Orthorhombic InGa2AlSb4 from first principles

InGa2AlSb4 was built from InGa2AlSb4 (I-4; itself made from InSb by substitution) by rearranging the Ga and In atoms into a pattern of space group Aem2.

The geometry is from r2SCAN (VASP, 450 eV cutoff) under symmetry constraints. Single-point runs followed with the hybrid HSE06 (VASP). Values from PBEsol (VASP) follow a separate relaxation.

Computing times, on virtual CPUs of a shared Intel Xeon server
Method | k-points | One run
r2SCAN (VASP) | 4×4×3 | not given
PBEsol (VASP) | 4×4×3 | not given
rSCAN (GPAW) | 4×4×3 | 17 min on 8 CPUs
HSE06 (VASP) | 2×2×2 | not given
One run is the wall time to compute the 16-atom cell from scratch, at fixed geometry with those k-points, plus any analysis of its bands, orbitals and charges, which differs between methods.

Spin-orbit coupling is left out of the properties listed below, though the crystal holds Sb. Optical values are for the mean permittivity over polarisations, from direct transitions, broadened by 0.1 eV or more, and lack excitons, local fields and phonons. They have a k-mesh of their own (6×6×4), which can leave them a few per cent off. For HSE06 they come from the transitions of r2SCAN, all moved by the difference between the direct gaps, which can jump by a few tenths of an eV where that gap changes its k-point or its bands. The onset of absorption is not the band gap. In tests on known crystals, it was typically 23% too low in PBEsol and 8% too low in r2SCAN, but 9% too high with the hybrid HSE06.

data_InGa2AlSb4
_symmetry_space_group_name_H-M 'Aem2'
_symmetry_Int_Tables_number 39
_cell_length_a 8.853
_cell_length_b 8.831
_cell_length_c 12.488
_cell_angle_alpha 90
_cell_angle_beta 90
_cell_angle_gamma 90
loop_
_atom_site_label
_atom_site_fract_x
_atom_site_fract_y
_atom_site_fract_z
Al1 0.2438 0.25 0.7503
Ga1 0 0 0.0007
In1 0.5 0 0.4999
Ga2 0.2412 0.25 0.25
Sb1 0.0001 0.25 0.3792
Sb2 0.4978 0.25 0.3621
Sb3 0.2386 0.0009 0.1289

Band gap (eV): r2SCAN gives 0.60, HSE06 gives 0.92, PBEsol gives 0.20
Formation energy (eV/atom): r2SCAN gives −0.229, PBEsol gives −0.096
Volume per atom (Å³): r2SCAN gives 30.51, PBEsol gives 30.15
Onset of strong absorption (10 per μm), in eV: r2SCAN gives 1.68, HSE06 gives 1.93, PBEsol gives 1.37

In r2SCAN the gap is direct in this ordered cell; the valence edge is mainly Sb p; the conduction edge is mainly Sb s and Ga s. The hybrid LC-ωPBE in the program VASP has no result, as it failed a test of convergence.

At 0 K, the machine-learned potential SevenNet-l3i5+D3(BJ) finds no imaginary vibration at the zone centre.